Relaxed structures: BAlP2

In BAlP2, one Al atom in 9 was replaced by Mg, Sc or Zn. All runs used one cell of 36 atoms, in which the atoms and the lattice relaxed.

Mg substituting for Al in BAlP2 (P3m1), 1 in 9, relaxed in PBE:
{"group": "R3m", "cell": {"a": 10.5, "c": 18.259}, "sites": [["Al", "3a", 0, 0, 0.165], ["Al", "3a", 0, 0, 0.496], ["Al", "18c", 0.005, 0.3375, 0.4972], ["B", "9b", 0.2211, 0.1105, 0.6605], ["B", "9b", 0.2212, 0.4423, 0.6664], ["B", "9b", 0.2218, 0.4435, 0.9979], ["Mg", "3a", 0, 0, 0.8224], ["P", "3a", 0, 0, 0.0342], ["P", "3a", 0, 0, 0.3647], ["P", "3a", 0, 0, 0.6905], ["P", "9b", 0.221, 0.442, 0.2183], ["P", "9b", 0.2218, 0.4437, 0.8885], ["P", "9b", 0.2222, 0.1111, 0.8923], ["P", "18c", 0.0024, 0.3349, 0.3654]]}

Sc substituting for Al in BAlP2 (P3m1), 1 in 9, relaxed in PBE:
{"group": "R3m", "cell": {"a": 10.512, "c": 18.343}, "sites": [["Al", "3a", 0, 0, 0.1667], ["Al", "3a", 0, 0, 0.4956], ["Al", "18c", 0.0001, 0.3277, 0.8307], ["B", "9b", 0.2206, 0.4411, 0.6685], ["B", "9b", 0.2217, 0.4433, 0.9981], ["B", "9b", 0.2219, 0.1109, 0.6583], ["P", "3a", 0, 0, 0.036], ["P", "3a", 0, 0, 0.3647], ["P", "3a", 0, 0, 0.6852], ["P", "9b", 0.2188, 0.1094, 0.8944], ["P", "9b", 0.2207, 0.4413, 0.2163], ["P", "9b", 0.2217, 0.4434, 0.8889], ["P", "18c", 0.0035, 0.3356, 0.3654], ["Sc", "3a", 0, 0, 0.8213]]}

Zn substituting for Al in BAlP2 (P3m1), 1 in 9, relaxed in PBE:
{"group": "R3m", "cell": {"a": 10.483, "c": 18.134}, "sites": [["Al", "3a", 0, 0, 0.1638], ["Al", "3a", 0, 0, 0.4966], ["Al", "18c", 0.0035, 0.3357, 0.497], ["B", "9b", 0.2204, 0.1102, 0.6632], ["B", "9b", 0.222, 0.444, 0.9976], ["B", "9b", 0.222, 0.4441, 0.6642], ["P", "3a", 0, 0, 0.0325], ["P", "3a", 0, 0, 0.3648], ["P", "3a", 0, 0, 0.6979], ["P", "9b", 0.2176, 0.1088, 0.8888], ["P", "9b", 0.2217, 0.4435, 0.2204], ["P", "9b", 0.2219, 0.4438, 0.888], ["P", "18c", 0.0009, 0.334, 0.3651], ["Zn", "3a", 0, 0, 0.8251]]}
